Relaxed structures: Bi2O3

Films of Bi2O3 with (001) faces were cut to different thicknesses. Each has the bulk's composition, and bare surfaces. The in-plane lattice was held at the bulk's, and all atoms relaxed.

Bi2O3 (P-421c), relaxed in PBEsol (VASP):
{"group": "P-42_1c", "cell": {"a": 7.77, "c": 5.55}, "sites": [["Bi", "8e", 0.0213, 0.257, 0.7315], ["O", "4d", 0, 0.5, 0.405], ["O", "8e", 0.1875, 0.2106, 0.0345]]}

The (001) surface of Bi2O3 (P-421c), 5.5 Å film, relaxed in PBEsol (VASP):
20
Lattice="7.7706 0 0 0 7.7706 0 0 0 18.1632" pbc="T T F"
O 3.885 0 6.728
O 2.065 2.699 6.662
O 5.706 5.072 6.662
Bi 0.227 1.988 7.456
Bi 7.543 5.783 7.456
Bi 3.529 1.736 7.831
Bi 4.242 6.034 7.831
O 0 3.885 8.431
O 1.672 1.117 8.777
O 6.099 6.653 8.777
O 6.653 1.672 9.386
O 1.117 6.099 9.386
O 3.885 0 9.732
Bi 6.034 3.529 10.332
Bi 1.736 4.242 10.332
Bi 5.783 0.227 10.707
Bi 1.988 7.543 10.707
O 0 3.885 11.435
O 5.072 2.065 11.501
O 2.699 5.706 11.501

The (001) surface of Bi2O3 (P-421c), 8.3 Å film, relaxed in PBEsol (VASP):
30
Lattice="7.7706 0 0 0 7.7706 0 0 0 20.9375" pbc="T T F"
O 1.855 2.494 6.562
O 5.916 5.276 6.562
O 3.885 0 6.65
Bi 0.008 1.931 7.58
Bi 7.762 5.839 7.58
Bi 3.44 1.757 7.679
Bi 4.33 6.013 7.679
O 0 3.885 8.437
O 1.641 1.257 8.846
O 6.13 6.513 8.846
O 6.609 1.658 9.522
O 1.161 6.113 9.522
O 3.885 0 9.619
Bi 5.94 3.686 10.23
Bi 1.831 4.085 10.23
Bi 2.054 0.199 10.707
Bi 5.716 7.571 10.707
O 0 3.885 11.318
O 2.724 2.228 11.416
O 5.046 5.543 11.416
O 5.526 2.628 12.091
O 2.245 5.143 12.091
O 3.885 0 12.501
Bi 7.325 2.128 13.258
Bi 0.445 5.643 13.258
Bi 3.894 1.954 13.357
Bi 3.877 5.817 13.357
O 0 3.885 14.287
O 5.74 1.391 14.376
O 2.03 6.38 14.376

The (001) surface of Bi2O3 (P-421c), 11.1 Å film, relaxed in PBEsol (VASP):
40
Lattice="7.7706 0 0 0 7.7706 0 0 0 23.7117" pbc="T T F"
O 1.928 2.576 6.522
O 5.843 5.194 6.522
O 3.885 0 6.641
Bi 0.095 1.976 7.465
Bi 7.675 5.795 7.465
Bi 3.433 1.741 7.7
Bi 4.337 6.03 7.7
O 0 3.885 8.408
O 1.608 1.184 8.788
O 6.162 6.586 8.788
O 6.495 1.746 9.355
O 1.276 6.024 9.355
O 3.885 0 9.608
Bi 5.897 3.712 10.277
Bi 1.874 4.059 10.277
Bi 5.743 0.217 10.648
Bi 2.027 7.553 10.648
O 0 3.885 11.276
O 5.208 2.199 11.643
O 2.563 5.571 11.643
O 2.199 2.563 12.069
O 5.571 5.208 12.069
O 3.885 0 12.436
Bi 0.217 2.027 13.064
Bi 7.553 5.743 13.064
Bi 3.712 1.874 13.435
Bi 4.059 5.897 13.435
O 0 3.885 14.104
O 1.746 1.276 14.356
O 6.024 6.495 14.356
O 6.586 1.608 14.923
O 1.184 6.162 14.923
O 3.885 0 15.304
Bi 6.03 3.433 16.012
Bi 1.741 4.337 16.012
Bi 5.795 0.095 16.247
Bi 1.976 7.675 16.247
O 0 3.885 17.071
O 5.194 1.928 17.19
O 2.576 5.843 17.19
